Relaxed structures: Mo2SSeTe2

In Mo2SSeTe2, every Mo atom was replaced by V or Pt. Each began in the structure of Mo2SSeTe2, and the atoms and the lattice relaxed within its symmetry.

Pt2SSeTe2 (P3m1), unstable to distortion according to a learned potential, relaxed in PBE+D3(BJ) (VASP):
{"group": "P3m1", "cell": {"a": 3.642, "c": 11.195}, "sites": [["Pt", "1a", 0, 0, 0.7451], ["Pt", "1c", "2/3", "1/3", 0.2564], ["S", "1a", 0, 0, 0.381], ["Se", "1a", 0, 0, 0.1281], ["Te", "1c", "2/3", "1/3", 0.5924], ["Te", "1c", "2/3", "1/3", 0.897]]}

V2SSeTe2 (P3m1), held on the lattice of Mo2SSeTe2, spin-polarized, relaxed in PBE+D3(BJ) (VASP):
{"group": "P3m1", "cell": {"a": 3.348, "c": 13.05}, "sites": [["S", "1a", 0, 0, 0.3662], ["Se", "1a", 0, 0, 0.1364], ["Te", "1c", "2/3", "1/3", 0.6039], ["Te", "1c", "2/3", "1/3", 0.8872], ["V", "1a", 0, 0, 0.7456], ["V", "1c", "2/3", "1/3", 0.2607]]}
